Tetragonal HfZrSi2S8 from first principles

HfZrSi2S8 was modelled from ZrSiO4 (I41/amd) by replacing 50% of the Zr by Hf in an ordered pattern, then replacing O by S.

How was it computed?
Our DFT code relaxed the cell in PBEsol, with our DFT code's soft PAW datasets, plane waves to 420 eV, Gaussian smearing of 0.02 eV. That geometry also served for the hybrid PBE0 (VASP). A copy was also relaxed with the machine-learned potential MACE-MPA-0.

Computing times, on virtual CPUs of a shared Intel Xeon (Granite Rapids) server
Method | k-points | One run
PBEsol (our DFT code) | 5×5×5 | 96 s on 1 CPU
r2SCAN (VASP) | 5×5×5 | not given
PBE0 (VASP) | 3×3×3 | not given
MACE-MPA-0 | n/a | under 1 s on 1 CPU
One run is the wall time to compute the 12-atom cell from scratch, at fixed geometry with those k-points, plus any analysis of its bands, orbitals and charges, which differs between methods.

A machine-learned potential finds that this structure, once disturbed, distorts and gains at least 6 meV per atom. The PBE0 k-mesh misses a band edge, which was reached by a step of 0.17 eV along the PBEsol bands. The formation energy's elemental references include the S8 molecule.

Where are the atoms?
The crystal is tetragonal (I-4m2). Its primitive cell in fractional coordinates:
a, b, c = 6.868, 6.868, 6.868 Å; α, β, γ = 106.61°, 106.61°, 115.35°
S 0.523 0.7051 0.8178
S 0.9538 0.2705 0.3166
S 0.9538 0.6372 0.6834
S 0.8873 0.7051 0.1822
S 0.2949 0.477 0.1822
S 0.7296 0.0462 0.6834
S 0.3628 0.0462 0.3166
S 0.2949 0.1127 0.8178
Si 0.5 0.5 0
Si 0.75 0.25 0.5
Hf 0 0 0
Zr 0.25 0.75 0.5

What does the calculation predict?
Property | PBEsol | PBE0 | MACE-MPA-0
Band gap (eV) | 1.53 | 3.30 | n/a
Formation energy (eV/atom) | −1.071 | n/a | −0.973
Volume per atom (Å³) | 20.62 | n/a | 21.42
Bulk modulus (GPa) | 92 | n/a | 72

In PBEsol the gap is indirect; the valence edge is mainly S p; the conduction edge is mainly S p and Si s.

What is known of its stability?
At 0 K, PBEsol finds it unstable, with imaginary vibration at the zone centre (down to 56i cm⁻¹).